Trigonal Al13C2 from first principles

Al13C2 was modelled from B13C2 (R-3m) by replacing B by Al.

How was it computed?
Structure relaxed by r2SCAN in our DFT code. Relaxed separately: the hybrid HSE06 (our DFT code) and PBEsol (our DFT code).

Computing times, on virtual CPUs of a shared AMD EPYC server
Method | k-points | One run
r2SCAN (our DFT code) | 6×6×6 | 38 s on 1 CPU
PBEsol (our DFT code) | 6×6×6 | 26 s on 1 CPU
SCAN+rVV10 (VASP) | 6×6×6 | not given
HSE06 (our DFT code) | 6×6×6 | 39 s on 6 CPUs
HISS (our DFT code) | 6×6×6 | 50 s on 6 CPUs
One run is the wall time to compute the 15-atom cell from scratch, at fixed geometry with those k-points, plus any analysis of its bands, orbitals and charges, which differs between methods.

The formation energy's elemental references include diamond-cubic C. HSE06 tends to make a metal's bands too wide and its moments too large, so a GGA is often nearer to measurement. The density of states is a broadened average over interpolated bands, and can be 20% or more from the value at the Fermi level itself.

Where are the atoms?
data_Al13C2
_symmetry_space_group_name_H-M 'R-3m'
_symmetry_Int_Tables_number 166
_cell_length_a 7.659
_cell_length_b 7.659
_cell_length_c 18.3
_cell_angle_alpha 90
_cell_angle_beta 90
_cell_angle_gamma 120
loop_
_atom_site_label
_atom_site_fract_x
_atom_site_fract_y
_atom_site_fract_z
Al1 0 0 0
Al2 0.1007 0.5504 0.0588
Al3 0.139 0.278 0.1394
C1 0 0 0.1029

What is known of its stability?
At 0 K, PBEsol finds it unstable, with imaginary vibration at the zone centre (down to 44i cm⁻¹), though HSE06 finds no imaginary vibration at the zone centre. In r2SCAN it is unstable against its elements.

What does the calculation predict?
Property | r2SCAN | HSE06 | PBEsol
Formation energy (eV/atom) | 0.189 | 0.210 | 0.288
Volume per atom (Å³) | 20.66 | 20.62 | 20.53
Bulk modulus (GPa) | 72 | 72 | 70
Density of states within 0.4 eV of E_F (states/eV per atom) | 0.32 | 0.29 | 0.33
Shear modulus (GPa) | 26 | 24 | 19

It has no band gap in r2SCAN, and the states at the Fermi level are mainly Al p. It has none in HSE06 or HISS either. BLYP in the program VASP disagrees on the formation energy, giving −0.108 eV/atom.